Relaxed structures: In6AlP7

In In6AlP7, every P atom was replaced by N, As or Sb. Each began in the structure of In6AlP7, and the atoms and the lattice relaxed within its symmetry.

In6AlAs7 (I-4m2), relaxed in LDA (VASP):
{"group": "I-4m2", "cell": {"a": 4.232, "c": 41.729}, "sites": [["Al", "2b", 0, 0, 0.5], ["As", "2c", 0, 0.5, 0.25], ["As", "4f", 0, 0.5, 0.1042], ["As", "4f", 0, 0.5, 0.5311], ["As", "4f", 0, 0.5, 0.6771], ["In", "4e", 0, 0, 0.0678], ["In", "4e", 0, 0, 0.2136], ["In", "4e", 0, 0, 0.3593]]}

In6AlAs7 (I-4m2), held on the lattice of In6AlP7, relaxed in LDA (VASP):
{"group": "I-4m2", "cell": {"a": 4.086, "c": 40.353}, "sites": [["Al", "2b", 0, 0, 0.5], ["As", "2c", 0, 0.5, 0.25], ["As", "4f", 0, 0.5, 0.104], ["As", "4f", 0, 0.5, 0.5307], ["As", "4f", 0, 0.5, 0.677], ["In", "4e", 0, 0, 0.0675], ["In", "4e", 0, 0, 0.2135], ["In", "4e", 0, 0, 0.3595]]}
